Relaxed structures: Bi2Se2Te

In Bi2Se2Te, one Bi atom in 14 was replaced by Gd, Er or Lu. All runs used one cell of 35 atoms, in which the atoms and the lattice relaxed.

Bi2Se2Te (R-3m), relaxed in rVV10 (our DFT code):
{"group": "R-3m", "cell": {"a": 4.326, "c": 29.688}, "sites": [["Bi", "6c", 0, 0, 0.4059], ["Se", "6c", 0, 0, 0.2094], ["Te", "3a", 0, 0, 0]]}

Er substituting for Bi in Bi2Se2Te (R-3m), 1 in 14, spin-polarized, relaxed in rVV10 (our DFT code):
{"group": "R3", "cell": {"a": 11.426, "c": 29.7}, "sites": [["Bi", "3a", 0, 0, 0.6911], ["Bi", "9b", 0.0467, 0.2378, 0.3575], ["Bi", "9b", 0.0488, 0.2394, 0.5461], ["Bi", "9b", 0.1419, 0.7149, 0.6922], ["Bi", "9b", 0.1424, 0.7157, 0.8794], ["Er", "3a", 0, 0, 0.8827], ["Se", "3a", 0, 0, 0.0767], ["Se", "3a", 0, 0, 0.4949], ["Se", "9b", 0.0479, 0.2383, 0.7429], ["Se", "9b", 0.048, 0.2385, 0.1614], ["Se", "9b", 0.1426, 0.7123, 0.0758], ["Se", "9b", 0.1478, 0.7131, 0.4975], ["Te", "3a", 0, 0, 0.2858], ["Te", "9b", 0.0464, 0.2329, 0.9511], ["Te", "9b", 0.1423, 0.7139, 0.2858]]}

Lu substituting for Bi in Bi2Se2Te (R-3m), 1 in 14, relaxed in rVV10 (our DFT code):
{"group": "R3", "cell": {"a": 11.42, "c": 29.683}, "sites": [["Bi", "3a", 0, 0, 0.691], ["Bi", "9b", 0.0471, 0.2381, 0.3575], ["Bi", "9b", 0.0482, 0.2394, 0.5461], ["Bi", "9b", 0.1421, 0.7149, 0.6919], ["Bi", "9b", 0.1432, 0.7167, 0.8795], ["Lu", "3a", 0, 0, 0.8833], ["Se", "3a", 0, 0, 0.0766], ["Se", "3a", 0, 0, 0.4947], ["Se", "9b", 0.048, 0.2389, 0.7427], ["Se", "9b", 0.0486, 0.2385, 0.1613], ["Se", "9b", 0.1419, 0.7119, 0.0757], ["Se", "9b", 0.1524, 0.7121, 0.4987], ["Te", "3a", 0, 0, 0.2854], ["Te", "9b", 0.0461, 0.232, 0.9506], ["Te", "9b", 0.1429, 0.7145, 0.2856]]}

Lu substituting for Bi in Bi2Se2Te (R-3m), 1 in 14, relaxed in r2SCAN+D3(BJ) (our DFT code):
{"group": "R3", "cell": {"a": 11.185, "c": 29.926}, "sites": [["Bi", "3a", 0, 0, 0.6893], ["Bi", "9b", 0.0477, 0.2382, 0.3558], ["Bi", "9b", 0.0482, 0.2393, 0.5478], ["Bi", "9b", 0.1425, 0.715, 0.6901], ["Bi", "9b", 0.1428, 0.7161, 0.8813], ["Lu", "3a", 0, 0, 0.885], ["Se", "3a", 0, 0, 0.0733], ["Se", "3a", 0, 0, 0.498], ["Se", "9b", 0.048, 0.2383, 0.1646], ["Se", "9b", 0.0484, 0.239, 0.7396], ["Se", "9b", 0.1416, 0.712, 0.0725], ["Se", "9b", 0.1509, 0.7122, 0.5016], ["Te", "3a", 0, 0, 0.2857], ["Te", "9b", 0.0464, 0.2329, 0.9507], ["Te", "9b", 0.1429, 0.7143, 0.2858]]}

Lu substituting for Bi in Bi2Se2Te (R-3m), 1 in 14, relaxed in HSE06+D3(BJ) (VASP):
{"group": "R3", "cell": {"a": 11.007, "c": 28.799}, "sites": [["Bi", "3a", 0, 0, 0.4518], ["Bi", "9b", 0.0481, 0.8092, 0.1179], ["Bi", "9b", 0.049, 0.8094, 0.9299], ["Bi", "9b", 0.1423, 0.4277, 0.2634], ["Bi", "9b", 0.1431, 0.4284, 0.4519], ["Lu", "3a", 0, 0, 0.2594], ["Se", "3a", 0, 0, 0.0659], ["Se", "3a", 0, 0, 0.6486], ["Se", "9b", 0.0459, 0.8087, 0.7334], ["Se", "9b", 0.0461, 0.8165, 0.3118], ["Se", "9b", 0.143, 0.4276, 0.0663], ["Se", "9b", 0.1434, 0.4285, 0.6486], ["Te", "3a", 0, 0, 0.8571], ["Te", "9b", 0.0473, 0.8094, 0.5239], ["Te", "9b", 0.1458, 0.4327, 0.8585]]}
